Relaxed structures: CV2

In CV2, one C atom in 9 was replaced by F, Cl or Se. All runs used one cell of 27 atoms, in which the atoms and the lattice relaxed.

CV2 (P-3m1), relaxed in HSE12+SOC:
{"group": "P-3m1", "cell": {"a": 2.848, "c": 4.451}, "sites": [["C", "1a", 0, 0, 0], ["V", "2d", "1/3", "2/3", 0.2564]]}

F substituting for C in CV2 (P-3m1), 1 in 9, relaxed in r2SCAN:
{"group": "R-3m", "cell": {"a": 8.66, "c": 13.518}, "sites": [["C", "6c", 0, 0, 0.3345], ["C", "18f", 0, 0.3315, 0], ["F", "3a", 0, 0, 0], ["V", "18h", 0.0973, 0.5487, 0.5752], ["V", "18h", 0.11, 0.555, 0.249], ["V", "18h", 0.1109, 0.2217, 0.2502]]}

F substituting for C in CV2 (P-3m1), 1 in 9, relaxed in PBEsol:
{"group": "R-3m", "cell": {"a": 8.613, "c": 13.431}, "sites": [["C", "6c", 0, 0, 0.3344], ["C", "18f", 0, 0.3317, 0], ["F", "3a", 0, 0, 0], ["V", "18h", 0.0978, 0.5489, 0.576], ["V", "18h", 0.11, 0.555, 0.2492], ["V", "18h", 0.1109, 0.2217, 0.2503]]}

F substituting for C in CV2 (P-3m1), 1 in 9, relaxed in r2SCAN+SOC:
{"group": "R-3m", "cell": {"a": 8.66, "c": 13.518}, "sites": [["C", "6c", 0, 0, 0.3344], ["C", "18f", 0, 0.3315, 0], ["F", "3a", 0, 0, 0], ["V", "18h", 0.0973, 0.5487, 0.5752], ["V", "18h", 0.1099, 0.555, 0.2491], ["V", "18h", 0.1109, 0.2218, 0.2502]]}

F substituting for C in CV2 (P-3m1), 1 in 9, relaxed in HSE06:
{"group": "R-3m", "cell": {"a": 8.597, "c": 13.381}, "sites": [["C", "6c", 0, 0, 0.3345], ["C", "18f", 0, 0.332, 0], ["F", "3a", 0, 0, 0], ["V", "18h", 0.0971, 0.5486, 0.575], ["V", "18h", 0.1097, 0.5548, 0.2488], ["V", "18h", 0.111, 0.2219, 0.2498]]}

F substituting for C in CV2 (P-3m1), 1 in 9, relaxed in HSE12+SOC:
{"group": "R-3m", "cell": {"a": 8.601, "c": 13.33}, "sites": [["C", "6c", 0, 0, 0.3356], ["C", "18f", 0, 0.3329, 0], ["F", "3a", 0, 0, 0], ["V", "18h", 0.0938, 0.5469, 0.5731], ["V", "18h", 0.1096, 0.5548, 0.2478], ["V", "18h", 0.1106, 0.2213, 0.2501]]}

Cl substituting for C in CV2 (P-3m1), 1 in 9, relaxed in r2SCAN:
{"group": "R-3m", "cell": {"a": 8.756, "c": 13.536}, "sites": [["C", "6c", 0, 0, 0.3339], ["C", "18f", 0, 0.3355, 0], ["Cl", "3a", 0, 0, 0], ["V", "18h", 0.0934, 0.5467, 0.5768], ["V", "18h", 0.1105, 0.221, 0.5822], ["V", "18h", 0.1111, 0.5556, 0.9172]]}

Cl substituting for C in CV2 (P-3m1), 1 in 9, relaxed in PBEsol:
{"group": "R-3m", "cell": {"a": 8.704, "c": 13.451}, "sites": [["C", "6c", 0, 0, 0.3336], ["C", "18f", 0, 0.3355, 0], ["Cl", "3a", 0, 0, 0], ["V", "18h", 0.0934, 0.5467, 0.5776], ["V", "18h", 0.1105, 0.2209, 0.5825], ["V", "18h", 0.1111, 0.2222, 0.2506]]}

Cl substituting for C in CV2 (P-3m1), 1 in 9, relaxed in r2SCAN+SOC:
{"group": "R-3m", "cell": {"a": 8.755, "c": 13.536}, "sites": [["C", "6c", 0, 0, 0.3337], ["C", "18f", 0, 0.3355, 0], ["Cl", "3a", 0, 0, 0], ["V", "18h", 0.0934, 0.5467, 0.5767], ["V", "18h", 0.1105, 0.221, 0.5823], ["V", "18h", 0.1111, 0.5555, 0.9171]]}

Cl substituting for C in CV2 (P-3m1), 1 in 9, relaxed in HSE06:
{"group": "R-3m", "cell": {"a": 8.684, "c": 13.392}, "sites": [["C", "6c", 0, 0, 0.3339], ["C", "18f", 0, 0.3359, 0], ["Cl", "3a", 0, 0, 0], ["V", "18h", 0.0946, 0.5473, 0.5768], ["V", "18h", 0.1105, 0.2211, 0.5819], ["V", "18h", 0.1109, 0.5555, 0.9167]]}

Cl substituting for C in CV2 (P-3m1), 1 in 9, relaxed in HSE12+SOC:
{"group": "R-3m", "cell": {"a": 8.663, "c": 13.351}, "sites": [["C", "6c", 0, 0, 0.334], ["C", "18f", 0, 0.336, 0], ["Cl", "3a", 0, 0, 0], ["V", "18h", 0.0951, 0.5475, 0.5767], ["V", "18h", 0.1105, 0.221, 0.5814], ["V", "18h", 0.1107, 0.5554, 0.9164]]}

Se substituting for C in CV2 (P-3m1), 1 in 9, relaxed in r2SCAN:
{"group": "R-3m", "cell": {"a": 8.809, "c": 13.609}, "sites": [["C", "6c", 0, 0, 0.3341], ["C", "18f", 0, 0.3365, 0], ["Se", "3a", 0, 0, 0], ["V", "18h", 0.0873, 0.5436, 0.575], ["V", "18h", 0.1104, 0.2209, 0.5825], ["V", "18h", 0.111, 0.222, 0.2512]]}

Se substituting for C in CV2 (P-3m1), 1 in 9, relaxed in PBEsol:
{"group": "R-3m", "cell": {"a": 8.755, "c": 13.533}, "sites": [["C", "6c", 0, 0, 0.3341], ["C", "18f", 0, 0.3362, 0], ["Se", "3a", 0, 0, 0], ["V", "18h", 0.0865, 0.5433, 0.5752], ["V", "18h", 0.1105, 0.221, 0.5828], ["V", "18h", 0.111, 0.2219, 0.2514]]}

Se substituting for C in CV2 (P-3m1), 1 in 9, relaxed in r2SCAN+SOC:
{"group": "R-3m", "cell": {"a": 8.807, "c": 13.614}, "sites": [["C", "6c", 0, 0, 0.3341], ["C", "18f", 0, 0.3365, 0], ["Se", "3a", 0, 0, 0], ["V", "18h", 0.0876, 0.5438, 0.5748], ["V", "18h", 0.1105, 0.221, 0.5825], ["V", "18h", 0.111, 0.222, 0.2512]]}

Se substituting for C in CV2 (P-3m1), 1 in 9, relaxed in HSE06:
{"group": "R-3m", "cell": {"a": 8.734, "c": 13.478}, "sites": [["C", "6c", 0, 0, 0.3341], ["C", "18f", 0, 0.3368, 0], ["Se", "3a", 0, 0, 0], ["V", "18h", 0.0885, 0.5442, 0.5741], ["V", "18h", 0.1105, 0.221, 0.5823], ["V", "18h", 0.111, 0.222, 0.2506]]}

Se substituting for C in CV2 (P-3m1), 1 in 9, relaxed in HSE12+SOC:
{"group": "R-3m", "cell": {"a": 8.714, "c": 13.435}, "sites": [["C", "6c", 0, 0, 0.3344], ["C", "18f", 0, 0.3371, 0], ["Se", "3a", 0, 0, 0], ["V", "18h", 0.089, 0.5445, 0.5736], ["V", "18h", 0.1105, 0.221, 0.5818], ["V", "18h", 0.1109, 0.2218, 0.2503]]}
